Relaxed structures: TiN

The amount of Sc in TiN was varied, by putting it in place of one Ti atom in cells of 54, 32 and 16 atoms. In each cell the atoms and the lattice relaxed.

TiN (Fm-3m), relaxed in mBEEF (VASP):
{"group": "Fm-3m", "cell": {"a": 4.223}, "sites": [["N", "4b", 0, 0, 0.5], ["Ti", "4a", 0, 0, 0]]}

TiN (Fm-3m), relaxed in HSE06 (VASP):
{"group": "Fm-3m", "cell": {"a": 4.207}, "sites": [["N", "4b", 0, 0, 0.5], ["Ti", "4a", 0, 0, 0]]}

Sc substituting for Ti in TiN (Fm-3m), 3.7% Sc, relaxed in r2SCAN (VASP):
{"group": "Fm-3m", "cell": {"a": 12.746}, "sites": [["N", "4b", 0, 0, 0.5], ["N", "24e", 0, 0, 0.17], ["N", "32f", 0.1667, 0.1667, 0.1667], ["N", "48i", 0, 0.1663, 0.3337], ["Sc", "4a", 0, 0, 0], ["Ti", "24e", 0, 0, 0.3338], ["Ti", "32f", 0.167, 0.167, 0.333], ["Ti", "48h", 0, 0.1679, 0.1679]]}

Sc substituting for Ti in TiN (Fm-3m), 3.7% Sc, relaxed in PBEsol (VASP):
{"group": "Fm-3m", "cell": {"a": 12.645}, "sites": [["N", "4b", 0, 0, 0.5], ["N", "24e", 0, 0, 0.17], ["N", "32f", 0.1667, 0.1667, 0.1667], ["N", "48i", 0, 0.1663, 0.3337], ["Sc", "4a", 0, 0, 0], ["Ti", "24e", 0, 0, 0.334], ["Ti", "32f", 0.167, 0.167, 0.333], ["Ti", "48h", 0, 0.1677, 0.1677]]}

Sc substituting for Ti in TiN (Fm-3m), 3.7% Sc, relaxed in mBEEF (VASP):
{"group": "Fm-3m", "cell": {"a": 12.706}, "sites": [["N", "4b", 0, 0, 0.5], ["N", "24e", 0, 0, 0.1703], ["N", "32f", 0.1666, 0.1666, 0.1666], ["N", "48i", 0, 0.1663, 0.3337], ["Sc", "4a", 0, 0, 0], ["Ti", "24e", 0, 0, 0.3341], ["Ti", "32f", 0.1672, 0.1672, 0.3328], ["Ti", "48h", 0, 0.1679, 0.1679]]}

Sc substituting for Ti in TiN (Fm-3m), 6.25% Sc, relaxed in r2SCAN (VASP):
{"group": "Im-3m", "cell": {"a": 8.509}, "sites": [["N", "8c", 0.25, 0.25, 0.25], ["N", "12d", 0, 0.25, 0.5], ["N", "12e", 0, 0, 0.2544], ["Sc", "2a", 0, 0, 0], ["Ti", "6b", 0, 0, 0.5], ["Ti", "24h", 0, 0.2516, 0.2516]]}

Sc substituting for Ti in TiN (Fm-3m), 6.25% Sc, relaxed in PBEsol (VASP):
{"group": "Im-3m", "cell": {"a": 8.441}, "sites": [["N", "8c", 0.25, 0.25, 0.25], ["N", "12d", 0, 0.25, 0.5], ["N", "12e", 0, 0, 0.2543], ["Sc", "2a", 0, 0, 0], ["Ti", "6b", 0, 0, 0.5], ["Ti", "24h", 0, 0.2513, 0.2513]]}

Sc substituting for Ti in TiN (Fm-3m), 6.25% Sc, relaxed in mBEEF (VASP):
{"group": "Im-3m", "cell": {"a": 8.484}, "sites": [["N", "8c", 0.25, 0.25, 0.25], ["N", "12d", 0, 0.25, 0.5], ["N", "12e", 0, 0, 0.2547], ["Sc", "2a", 0, 0, 0], ["Ti", "6b", 0, 0, 0.5], ["Ti", "24h", 0, 0.2524, 0.2524]]}

Sc substituting for Ti in TiN (Fm-3m), 12.5% Sc, relaxed in r2SCAN (VASP):
{"group": "Fm-3m", "cell": {"a": 8.54}, "sites": [["N", "8c", 0.25, 0.25, 0.25], ["N", "24e", 0, 0, 0.2543], ["Sc", "4a", 0, 0, 0], ["Ti", "4b", 0, 0, 0.5], ["Ti", "24d", 0, 0.25, 0.25]]}

Sc substituting for Ti in TiN (Fm-3m), 12.5% Sc, relaxed in PBEsol (VASP):
{"group": "Fm-3m", "cell": {"a": 8.471}, "sites": [["N", "8c", 0.25, 0.25, 0.25], ["N", "24e", 0, 0, 0.2542], ["Sc", "4a", 0, 0, 0], ["Ti", "4b", 0, 0, 0.5], ["Ti", "24d", 0, 0.25, 0.25]]}

Sc substituting for Ti in TiN (Fm-3m), 12.5% Sc, relaxed in LDA (GPAW):
{"group": "Fm-3m", "cell": {"a": 8.408}, "sites": [["N", "8c", 0.25, 0.25, 0.25], ["N", "24e", 0, 0, 0.2538], ["Sc", "4a", 0, 0, 0], ["Ti", "4b", 0, 0, 0.5], ["Ti", "24d", 0, 0.25, 0.25]]}

Sc substituting for Ti in TiN (Fm-3m), 12.5% Sc, relaxed in mBEEF (VASP):
{"group": "Fm-3m", "cell": {"a": 8.516}, "sites": [["N", "8c", 0.25, 0.25, 0.25], ["N", "24e", 0, 0, 0.2546], ["Sc", "4a", 0, 0, 0], ["Ti", "4b", 0, 0, 0.5], ["Ti", "24d", 0, 0.25, 0.25]]}

Sc substituting for Ti in TiN (Fm-3m), 12.5% Sc, relaxed in HSE06 (VASP):
{"group": "Fm-3m", "cell": {"a": 8.481}, "sites": [["N", "8c", 0.25, 0.25, 0.25], ["N", "24e", 0, 0, 0.2545], ["Sc", "4a", 0, 0, 0], ["Ti", "4b", 0, 0, 0.5], ["Ti", "24d", 0, 0.25, 0.25]]}
